Relaxed structures: MgPt3

One point defect at a time was put into MgPt3: Mg vacancy; Pt-on-Mg antisite. The perfect cell has 32 atoms. Its lattice was held, and the atoms relaxed.

MgPt3 (I4/mmm), relaxed in r2SCAN (VASP):
{"group": "I4/mmm", "cell": {"a": 3.952, "c": 15.607}, "sites": [["Mg", "4e", 0, 0, 0.1231], ["Pt", "4c", 0, 0.5, 0], ["Pt", "4d", 0, 0.5, 0.25], ["Pt", "4e", 0, 0, 0.3758]]}

MgPt3 (I4/mmm), relaxed in PBEsol (VASP):
{"group": "I4/mmm", "cell": {"a": 3.931, "c": 15.526}, "sites": [["Mg", "4e", 0, 0, 0.3769], ["Pt", "4c", 0, 0.5, 0], ["Pt", "4d", 0, 0.5, 0.25], ["Pt", "4e", 0, 0, 0.1244]]}

A neutral Mg vacancy in MgPt3 (I4/mmm), 32-atom cell, relaxed in r2SCAN (VASP):
31
Lattice="0 -7.9043 0 7.9043 0 0 -1.9761 -1.9761 7.8035" pbc="T T T"
Pt 1.983 -7.904 0.014
Pt 5.921 -7.902 0.009
Pt 0 -5.921 0.014
Pt 3.952 -5.895 0.029
Pt 2.009 -3.952 0.029
Pt 5.896 -3.954 0.025
Pt 0.002 -1.983 0.009
Pt 3.95 -2.008 0.025
Mg -0.001 -7.905 1.934
Mg 3.953 -7.905 1.928
Pt 2.001 -5.904 1.935
Pt 5.904 -5.903 1.932
Mg -0.001 -3.951 1.928
Pt 2.001 -2.001 1.932
Pt 5.903 -2.001 1.93
Pt 1.983 -7.908 3.896
Pt 5.922 -7.903 3.897
Pt -0.004 -5.922 3.896
Pt 3.955 -5.894 3.865
Pt 5.895 -3.953 3.866
Pt 2.01 -3.949 3.865
Pt 0.001 -1.983 3.897
Pt 3.952 -2.009 3.866
Pt 0.003 -7.901 5.872
Pt 3.949 -7.9 5.859
Mg 1.977 -5.927 5.862
Mg 5.927 -5.927 5.901
Pt 0.004 -3.956 5.859
Pt 3.949 -3.956 5.866
Mg 1.977 -1.977 5.901
Mg 5.927 -1.978 5.876

A neutral Mg vacancy in MgPt3 (I4/mmm), 32-atom cell, relaxed in PBEsol (VASP):
31
Lattice="0 -7.8626 0 7.8626 0 0 -1.9657 -1.9657 7.763" pbc="T T T"
Pt 1.973 -7.863 0.014
Pt 5.89 -7.861 0.011
Pt 0 -5.889 0.014
Pt 3.932 -5.862 0.031
Pt 2.001 -3.931 0.031
Pt 5.862 -3.933 0.029
Pt 0.002 -1.973 0.011
Pt 3.93 -2.001 0.029
Mg -0.001 -7.864 1.924
Mg 3.932 -7.863 1.918
Pt 1.993 -5.87 1.928
Pt 5.87 -5.869 1.926
Mg -0.001 -3.93 1.918
Pt 1.993 -1.993 1.926
Pt 5.869 -1.994 1.925
Pt 3.934 -5.861 3.842
Pt 2.002 -3.928 3.842
Pt 5.862 -3.932 3.844
Pt 3.931 -2.001 3.844
Pt 1.973 -7.866 3.874
Pt 5.889 -7.861 3.877
Pt -0.003 -5.89 3.874
Pt 0.001 -1.973 3.877
Pt 0.003 -7.859 5.837
Pt 3.927 -7.858 5.825
Mg 1.967 -5.896 5.83
Pt 0.004 -3.935 5.825
Pt 3.927 -3.935 5.834
Mg 5.895 -1.967 5.846
Mg 5.896 -5.896 5.869
Mg 1.967 -1.967 5.869

A neutral Pt-on-Mg antisite in MgPt3 (I4/mmm), 32-atom cell, relaxed in r2SCAN (VASP):
32
Lattice="0 -7.9043 0 7.9043 0 0 -1.9761 -1.9761 7.8035" pbc="T T T"
Mg -0.001 -7.906 1.922
Mg 3.954 -7.906 1.923
Pt 1.982 -5.923 1.919
Pt 5.924 -5.924 1.916
Mg -0.002 -3.95 1.923
Pt 1.98 -1.98 1.916
Pt 5.925 -1.979 1.934
Pt 3.957 -3.948 2.03
Pt 1.968 -7.905 3.887
Pt 5.935 -7.9 3.895
Pt 0 -5.936 3.887
Pt 3.952 -5.943 3.919
Pt 1.961 -3.952 3.919
Pt 5.942 -3.957 3.928
Pt 0.004 -1.969 3.895
Pt 3.947 -1.962 3.928
Pt 0 -7.904 5.866
Pt 3.953 -7.905 5.859
Mg 1.973 -5.931 5.855
Mg 5.931 -5.931 5.877
Pt -0.001 -3.951 5.859
Pt 3.951 -3.953 5.883
Mg 1.973 -1.974 5.877
Mg 5.931 -1.973 5.863
Pt -1.975 -7.906 7.798
Pt 1.976 -7.899 7.797
Pt 0.006 -5.929 7.797
Pt 3.945 -5.928 7.801
Pt 1.976 -3.959 7.801
Pt 5.928 -3.949 7.799
Pt -0.002 -1.975 7.798
Pt 3.955 -1.976 7.799

A neutral Pt-on-Mg antisite in MgPt3 (I4/mmm), 32-atom cell, relaxed in PBEsol (VASP):
32
Lattice="0 -7.8626 0 7.8626 0 0 -1.9657 -1.9657 7.763" pbc="T T T"
Pt 5.888 -3.931 0.001
Pt 3.932 -1.974 0.001
Mg -0.001 -7.864 1.912
Mg 3.933 -7.864 1.914
Pt 1.973 -5.889 1.913
Pt 5.89 -5.89 1.912
Mg -0.001 -3.93 1.914
Pt 1.972 -1.973 1.912
Pt 5.891 -1.972 1.929
Pt 3.935 -3.928 2.008
Pt 1.959 -7.863 3.867
Pt 5.902 -7.858 3.875
Pt 0 -5.903 3.867
Pt 3.932 -5.908 3.894
Pt 1.955 -3.931 3.894
Pt 5.907 -3.936 3.902
Pt 0.004 -1.96 3.875
Pt 3.927 -1.955 3.902
Pt 0 -7.862 5.833
Pt 3.932 -7.863 5.826
Mg 1.963 -5.9 5.826
Mg 5.899 -5.9 5.845
Pt -0.001 -3.931 5.826
Mg 1.963 -1.964 5.845
Mg 5.9 -1.963 5.834
Pt 3.93 -3.932 5.85
Pt 1.966 -7.855 7.76
Pt 5.897 -7.864 7.758
Pt 0.008 -5.897 7.76
Pt 5.896 -3.93 7.76
Pt -0.001 -1.966 7.758
Pt 3.933 -1.966 7.76
